Relaxed structures: Pt2CuZn

Films of Pt2CuZn with (100) faces were cut to different thicknesses. Each has the bulk's composition, and bare surfaces. Indices refer to the conventional cell of the ordered crystal (I4/mmm). On the tetragonal axes of the simpler crystal in which Cu and Zn aren't told apart, (100) is of the type {110}. The in-plane lattice was held at the bulk's, and all atoms relaxed.

The (100) surface of Pt2CuZn (I4/mmm), 4.0 Å film, relaxed in r2SCAN:
8
Lattice="3.9737 0 0 0 6.9869 0 0 0 14.9756" pbc="T T F"
Zn 1.987 0 6.409
Cu 1.987 3.493 6.508
Pt 0 1.792 6.57
Pt 0 5.195 6.57
Pt 1.987 1.701 8.406
Pt 1.987 5.286 8.406
Cu 0 0 8.467
Zn 0 3.493 8.567

The (100) surface of Pt2CuZn (I4/mmm), 4.0 Å film, relaxed in PBEsol:
8
Lattice="3.9512 0 0 0 6.963 0 0 0 14.9756" pbc="T T F"
Zn 1.976 0 6.387
Cu 1.976 3.481 6.525
Pt 0 1.811 6.582
Pt 0 5.152 6.582
Pt 1.976 1.67 8.394
Pt 1.976 5.293 8.394
Cu 0 0 8.45
Zn 0 3.481 8.589

The (100) surface of Pt2CuZn (I4/mmm), 5.9 Å film, relaxed in r2SCAN:
12
Lattice="3.9737 0 0 0 6.9869 0 0 0 16.9512" pbc="T T F"
Zn 1.987 0 6.47
Cu 1.987 3.493 6.46
Pt 0 1.767 6.573
Pt 0 5.22 6.573
Cu 0 0 8.476
Pt 1.987 1.749 8.476
Zn 0 3.493 8.476
Pt 1.987 5.238 8.476
Pt 0 1.767 10.378
Pt 0 5.22 10.378
Zn 1.987 0 10.481
Cu 1.987 3.493 10.491

The (100) surface of Pt2CuZn (I4/mmm), 5.9 Å film, relaxed in PBEsol:
12
Lattice="3.9512 0 0 0 6.963 0 0 0 16.9512" pbc="T T F"
Zn 1.976 0 6.465
Cu 1.976 3.481 6.481
Pt 0 1.764 6.586
Pt 0 5.199 6.586
Cu 0 0 8.476
Pt 1.976 1.733 8.476
Zn 0 3.481 8.476
Pt 1.976 5.23 8.476
Pt 0 1.764 10.365
Pt 0 5.199 10.365
Zn 1.976 0 10.486
Cu 1.976 3.481 10.47

The (100) surface of Pt2CuZn (I4/mmm), 7.9 Å film, relaxed in r2SCAN:
16
Lattice="3.9737 0 0 0 6.9869 0 0 0 18.9268" pbc="T T F"
Zn 1.987 0 6.464
Cu 1.987 3.493 6.468
Pt 0 1.783 6.566
Pt 0 5.204 6.566
Cu 0 0 8.444
Pt 1.987 1.754 8.473
Zn 0 3.493 8.508
Pt 1.987 5.233 8.473
Zn 1.987 0 10.418
Pt 0 1.739 10.454
Cu 1.987 3.493 10.483
Pt 0 5.248 10.454
Pt 1.987 1.71 12.361
Pt 1.987 5.277 12.361
Cu 0 0 12.459
Zn 0 3.493 12.462

The (100) surface of Pt2CuZn (I4/mmm), 7.9 Å film, relaxed in PBEsol:
16
Lattice="3.9512 0 0 0 6.963 0 0 0 18.9268" pbc="T T F"
Zn 1.976 0 6.471
Cu 1.976 3.481 6.484
Pt 0 1.782 6.584
Pt 0 5.181 6.584
Cu 0 0 8.45
Pt 1.976 1.747 8.477
Zn 0 3.481 8.52
Pt 1.976 5.216 8.477
Zn 1.976 0 10.407
Pt 0 1.734 10.45
Pt 0 5.229 10.45
Cu 1.976 3.481 10.477
Pt 1.976 1.699 12.343
Pt 1.976 5.264 12.343
Cu 0 0 12.443
Zn 0 3.481 12.456

The (100) surface of Pt2CuZn (I4/mmm), 9.9 Å film, relaxed in r2SCAN:
20
Lattice="3.9737 0 0 0 6.9869 0 0 0 20.9024" pbc="T T F"
Zn 1.987 0 6.463
Cu 1.987 3.493 6.488
Pt 0 1.776 6.558
Pt 0 5.21 6.558
Cu 0 0 8.44
Pt 1.987 1.744 8.475
Zn 0 3.493 8.5
Pt 1.987 5.243 8.475
Zn 1.987 0 10.451
Pt 0 1.726 10.451
Cu 1.987 3.493 10.451
Pt 0 5.26 10.451
Pt 1.987 1.744 12.428
Zn 0 3.493 12.403
Pt 1.987 5.243 12.428
Cu 0 0 12.462
Pt 0 1.776 14.344
Pt 0 5.21 14.344
Zn 1.987 0 14.439
Cu 1.987 3.493 14.415

The (100) surface of Pt2CuZn (I4/mmm), 9.9 Å film, relaxed in PBEsol:
20
Lattice="3.9512 0 0 0 6.963 0 0 0 20.9024" pbc="T T F"
Zn 1.976 0 6.474
Cu 1.976 3.481 6.51
Pt 0 1.778 6.582
Pt 0 5.185 6.582
Cu 0 0 8.448
Pt 1.976 1.736 8.484
Zn 0 3.481 8.519
Pt 1.976 5.227 8.484
Zn 1.976 0 10.451
Pt 0 1.716 10.451
Cu 1.976 3.481 10.451
Pt 0 5.247 10.451
Pt 1.976 1.736 12.418
Zn 0 3.481 12.383
Pt 1.976 5.227 12.418
Cu 0 0 12.454
Pt 0 1.778 14.321
Pt 0 5.185 14.321
Zn 1.976 0 14.429
Cu 1.976 3.481 14.393
